Cubic VRuIrGa from first principles

VRuIrGa was modelled from TiRuIrGa (F-43m) by replacing Ti by V.

VASP relaxed the cell in r2SCAN, with PBE PAW potentials (V_sv, Ga_d, Ru_pv, Ir), a 500 eV cutoff, Gaussian smearing of 0.1 eV. That geometry also served for PBEsol+SOC (VASP). A copy was also relaxed with PBEsol (Quantum ESPRESSO) and TM (VASP).

Computing times, on virtual CPUs of a shared AMD EPYC server
Method | k-points | One run
r2SCAN (VASP) | 11×11×11 | not given
PBEsol (Quantum ESPRESSO) | 11×11×11 | 2.2 min on 4 CPUs
PBEsol+SOC (VASP) | 11×11×11 | not given
rSCAN (GPAW) | 11×11×11 | not given
TM (VASP) | 11×11×11 | not given
PBEsol+DMFT (w2dynamics) | 18×18×18 | not given
One run is the wall time to compute the 4-atom cell from scratch, at fixed geometry with those k-points, plus any analysis of its bands, orbitals and charges, which differs between methods. DMFT's k-points and times are for primitive cells, which can have fewer atoms, and one run covers its bands and all the iterations of its loop.

r2SCAN tends to overstate a metal's moments. TM is Tao and Mo's meta-GGA, which comes from an expansion of the density matrix. The density of states is a broadened average over interpolated bands, and can be 20% or more from the value at the Fermi level itself. Bulk VRuIrGa was computed with parallel spins. At its relaxed geometry under PBEsol, one antiparallel start ends within 15 meV per magnetic atom, so the true order is left open. That test may not hold for r2SCAN, which finds much larger moments.

The crystal is cubic (F-43m). Its primitive cell in POSCAR format:
VRuIrGa
1.0
0 3.0101 3.0101
3.0101 0 3.0101
3.0101 3.0101 0
V Ga Ru Ir
1 1 1 1
Direct
0 0 0
0.5 0.5 0.5
0.75 0.75 0.75
0.25 0.25 0.25

At 0 K, PBEsol finds no imaginary vibration at the zone centre.

Property | r2SCAN | PBEsol | PBEsol+SOC | TM
Formation energy (eV/atom) | −0.532 | −0.423 | n/a | −0.492
Spin moment per atom (μB) | 0.25 | 0.24 | 0.24 | 0.25
Volume per atom (Å³) | 13.64 | 13.40 | n/a | 13.55
Bulk modulus (GPa) | n/a | 262 | n/a | n/a
Density of states at E_F (states/eV per atom) | 0.69 | 1.01 | 1.04 | 0.76
Shear modulus (GPa) | n/a | 75 | n/a | n/a
Debye temperature from elasticity (K) | n/a | 341 | n/a | n/a

It has no band gap in r2SCAN. The hybrid HSE06 in the program VASP has no result, as it failed a test of convergence. Dynamical mean-field theory (PBEsol+DMFT in w2dynamics; U = 4.7 eV and J = 0.62 eV on Ru d; U = 4.9 eV and J = 0.64 eV on V d) describes the paramagnet at 600 K. Such results depend on U and J. The paramagnet is a Fermi liquid. It has a mass enhancement of 1.7 and unscreened d moments of up to 0.8 μB.